Relaxed structures: NaLaTa2O6

In NaLaTa2O6, every La atom was replaced by Sc, Ti, Nd or Bi. Each began in the structure of NaLaTa2O6, and the atoms and the lattice relaxed within its symmetry.

NaLaTa2O6 (Fm-3m), unstable to distortion according to a learned potential, relaxed in PBEsol (VASP):
{"group": "Fm-3m", "cell": {"a": 7.984}, "sites": [["La", "4b", 0, 0, 0.5], ["Na", "4a", 0, 0, 0], ["O", "24d", 0, 0.25, 0.25], ["Ta", "8c", 0.25, 0.25, 0.25]]}
